Computed properties of TaRuCN (P3m1)

This crystal was derived from TaMoCN (P3m1; itself made from TaN by substitution) by replacing Mo by Ru.

We optimised the atoms and lattice with plane-wave PBEsol in our DFT code, keeping the symmetry. For comparison we relaxed it with the machine-learned potential MACE-MPA-0.

Computing times, on virtual CPUs of a shared Intel Xeon (Granite Rapids) server
Method | k-points | One run
PBEsol (our DFT code) | 15×15×7 | 42 s on 1 CPU
r2SCAN (our DFT code) | 15×15×7 | 2.6 min on 1 CPU
MACE-MPA-0 | n/a | under 1 s on 1 CPU
One run is the wall time to compute the 4-atom cell from scratch, at fixed geometry with those k-points, plus any analysis of its bands, orbitals and charges, which differs between methods.

The formation energy's elemental references include diamond-cubic C. The plasma energy is the unscreened one, from the bands' slopes on the Fermi surface, which was sampled on a fine grid of its own, and not on the k-mesh. It is not the plasmon's energy, which is shifted by transitions between bands. Among metals that have been measured, Drude fits to optical data mostly come within 10% of such values for simple and noble metals. They are up to about 40% lower for transition metals and their compounds, and lower still for strongly correlated ones. The mean over directions is a root mean square. Spin-orbit coupling can matter with Ta: in tests on metals with 5d elements, it lowered the plasma energy by 5% typically and 17% at most. The product ρλ of resistivity and mean free path follows from the Fermi surface alone, which was sampled on a fine grid of its own, and not on the k-mesh. It assumes one mean free path λ for all electrons, and gives neither ρ nor λ by itself. The smaller it is, the less resistivity a thin film's or wire's surfaces add. As a guide to real films it is rough: among metals that have been measured, fits to resistivity against thickness match it for some, and are larger for most, at times tenfold. The mean over directions is a harmonic one, and can be far from the value in any one direction: here the values in the basal plane and along c differ by a factor of up to 2.0. Spin-orbit coupling can matter with Ta: in tests on W and Pt, it raised ρλ by 10 to 25%. A review of the runs doubts the volume per atom, band gap and formation energy from BLYP (VASP), as this method may have relaxed the cell to another structure than the given one.

The crystal is trigonal (P3m1). Its primitive cell in POSCAR format:
TaRuCN
1.0
2.9321 0 0
-1.466 2.5393 0
0 0 5.6338
C N Ru Ta
1 1 1 1
Direct
0 0 0.7319
0.6667 0.3333 0.2312
0.3333 0.6667 0.5246
0.3333 0.6667 0.0122

Property | Method and value
Formation energy (eV/atom) | PBEsol gives −0.198, MACE-MPA-0 gives −0.168
Volume per atom (Å³) | PBEsol gives 10.49, MACE-MPA-0 gives 11.14
Drude plasma energy (mean over directions), in eV | PBEsol gives 4.29
Resistivity times mean free path, ρλ (mean over directions), in 10⁻¹⁶ Ω m² | PBEsol gives 9.35

It has no band gap in PBEsol, and the states at the Fermi level are mainly Ru d and Ta d. BLYP in the program VASP disagrees on the volume per atom, giving 13.07 Å³.

At 0 K, PBEsol finds no imaginary vibration in a supercell of 128 atoms, though MACE-MPA-0 finds it unstable against strain.